Relaxed structures: LiNbO3

In LiNbO3, every O atom was replaced by S or Se. Each began in the structure of LiNbO3, and the atoms and the lattice relaxed within its symmetry.

LiNbO3 (R3c), relaxed in MS-B86bl (VASP):
{"group": "R3c", "cell": {"a": 5.189, "c": 14.035}, "sites": [["Li", "6a", 0, 0, 0.4984], ["Nb", "6a", 0, 0, 0.2808], ["O", "18b", 0.0085, 0.3817, 0.0534]]}

LiNbS3 (R3c), unstable to distortion according to a learned potential, relaxed in MS2 (VASP):
{"group": "R3c", "cell": {"a": 6.285, "c": 16.926}, "sites": [["Li", "6a", 0, 0, 0.0108], ["Nb", "6a", 0, 0, 0.2135], ["S", "18b", 0.0277, 0.3389, 0.2788]]}

LiNbS3 (R3c), unstable to distortion according to a learned potential, relaxed in MS-B86bl (VASP):
{"group": "R3c", "cell": {"a": 6.356, "c": 17.141}, "sites": [["Li", "6a", 0, 0, 0.0073], ["Nb", "6a", 0, 0, 0.2168], ["S", "18b", 0.0351, 0.337, 0.2789]]}

LiNbSe3 (R3c), relaxed in r2SCAN (our DFT code):
{"group": "R3c", "cell": {"a": 6.617, "c": 17.789}, "sites": [["Li", "6a", 0, 0, 0.4858], ["Nb", "6a", 0, 0, 0.314], ["Se", "18b", 0.0271, 0.3355, 0.3798]]}

LiNbSe3 (R3c), relaxed in PBEsol (our DFT code):
{"group": "R3c", "cell": {"a": 6.535, "c": 17.427}, "sites": [["Li", "6a", 0, 0, 0.4841], ["Nb", "6a", 0, 0, 0.3121], ["Se", "18b", 0.0271, 0.3388, 0.3811]]}

LiNbSe3 (R3c), relaxed in MS-B86bl (VASP):
{"group": "R3c", "cell": {"a": 6.66, "c": 17.821}, "sites": [["Li", "6a", 0, 0, 0.4856], ["Nb", "6a", 0, 0, 0.3146], ["Se", "18b", 0.0304, 0.3356, 0.3797]]}
